Relaxed structures: KNaBi2Ti4O12

In KNaBi2Ti4O12, one Bi atom in 4 (site 2 of 2) was replaced by Ge, Sn or Pb. All runs used one cell of 40 atoms, in which the atoms and the lattice relaxed.

KNaBi2Ti4O12 (Amm2), relaxed in r2SCAN (VASP):
{"group": "Amm2", "cell": {"a": 7.657, "b": 7.65, "c": 8.682}, "sites": [["Bi", "2a", 0, 0, 0.5606], ["Bi", "2b", 0.5, 0, 0.0523], ["K", "2a", 0, 0, 0.9937], ["Na", "2b", 0.5, 0, 0.5397], ["O", "4c", 0.2427, 0, 0.7187], ["O", "4c", 0.2597, 0, 0.1993], ["O", "4d", 0, 0.2413, 0.7129], ["O", "4e", 0.5, 0.2425, 0.2042], ["O", "8f", 0.2543, 0.2346, 0.4603], ["Ti", "8f", 0.2519, 0.2467, 0.2597]]}

KNaBi2Ti4O12 (Amm2), relaxed in PBEsol (GPAW):
{"group": "Amm2", "cell": {"a": 7.662, "b": 7.654, "c": 8.499}, "sites": [["Bi", "2a", 0, 0, 0.5574], ["Bi", "2b", 0.5, 0, 0.0504], ["K", "2a", 0, 0, 0.9934], ["Na", "2b", 0.5, 0, 0.5333], ["O", "4c", 0.2424, 0, 0.7202], ["O", "4c", 0.2595, 0, 0.1994], ["O", "4d", 0, 0.2416, 0.7129], ["O", "4e", 0.5, 0.242, 0.2053], ["O", "8f", 0.2524, 0.2342, 0.4636], ["Ti", "8f", 0.2513, 0.2472, 0.258]]}

KNaBi2Ti4O12 (Amm2), relaxed in mBEEF (VASP) (doubtful: it relaxed to a cell whose proportions differ from the given one's by over 8%):
{"group": "Amm2", "cell": {"a": 7.559, "b": 7.552, "c": 9.401}, "sites": [["Bi", "2a", 0, 0, 0.5786], ["Bi", "2b", 0.5, 0, 0.0632], ["K", "2a", 0, 0, 0.0008], ["Na", "2b", 0.5, 0, 0.5465], ["O", "4c", 0.2446, 0, 0.7149], ["O", "4c", 0.2593, 0, 0.2002], ["O", "4d", 0, 0.2418, 0.7145], ["O", "4e", 0.5, 0.2444, 0.2006], ["O", "8f", 0.2613, 0.2372, 0.4467], ["Ti", "8f", 0.2544, 0.2457, 0.2651]]}

Ge substituting for Bi (site 2 of 2) in KNaBi2Ti4O12 (Amm2), 1 in 4, spin-polarized, relaxed in r2SCAN (VASP) (doubtful: two programs disagree under PBEsol):
{"group": "Pmm2", "cell": {"a": 7.633, "b": 7.64, "c": 8.68}, "sites": [["Bi", "1a", 0, 0, 0.4416], ["Bi", "1b", 0, 0.5, 0.9548], ["Bi", "1d", 0.5, 0.5, 0.4487], ["Ge", "1c", 0.5, 0, 0.8898], ["K", "1a", 0, 0, 0.0052], ["K", "1b", 0, 0.5, 0.5115], ["Na", "1c", 0.5, 0, 0.4514], ["Na", "1d", 0.5, 0.5, 0.9701], ["O", "2e", 0.2374, 0, 0.2767], ["O", "2e", 0.2698, 0, 0.8095], ["O", "2f", 0.2545, 0.5, 0.7721], ["O", "2f", 0.2559, 0.5, 0.3072], ["O", "2g", 0, 0.2446, 0.2992], ["O", "2g", 0, 0.2549, 0.7756], ["O", "2h", 0.5, 0.2339, 0.8135], ["O", "2h", 0.5, 0.2625, 0.2838], ["O", "4i", 0.2258, 0.2877, 0.0409], ["O", "4i", 0.268, 0.23, 0.5425], ["Ti", "4i", 0.2491, 0.2553, 0.2393], ["Ti", "4i", 0.2505, 0.2507, 0.742]]}

Ge substituting for Bi (site 2 of 2) in KNaBi2Ti4O12 (Amm2), 1 in 4, spin-polarized, relaxed in PBEsol (GPAW) (doubtful: two programs disagree under PBEsol):
{"group": "Pmm2", "cell": {"a": 7.636, "b": 7.638, "c": 8.526}, "sites": [["Bi", "1a", 0, 0, 0.445], ["Bi", "1b", 0, 0.5, 0.9557], ["Bi", "1d", 0.5, 0.5, 0.4507], ["Ge", "1c", 0.5, 0, 0.8936], ["K", "1a", 0, 0, 0.0055], ["K", "1b", 0, 0.5, 0.512], ["Na", "1c", 0.5, 0, 0.4532], ["Na", "1d", 0.5, 0.5, 0.9757], ["O", "2e", 0.2367, 0, 0.276], ["O", "2e", 0.2686, 0, 0.8101], ["O", "2f", 0.2545, 0.5, 0.7697], ["O", "2f", 0.2549, 0.5, 0.308], ["O", "2g", 0, 0.2449, 0.3013], ["O", "2g", 0, 0.2539, 0.7727], ["O", "2h", 0.5, 0.2354, 0.8148], ["O", "2h", 0.5, 0.2639, 0.2811], ["O", "4i", 0.2231, 0.2876, 0.0389], ["O", "4i", 0.2688, 0.2296, 0.5392], ["Ti", "4i", 0.2485, 0.2551, 0.2412], ["Ti", "4i", 0.2505, 0.2507, 0.7427]]}
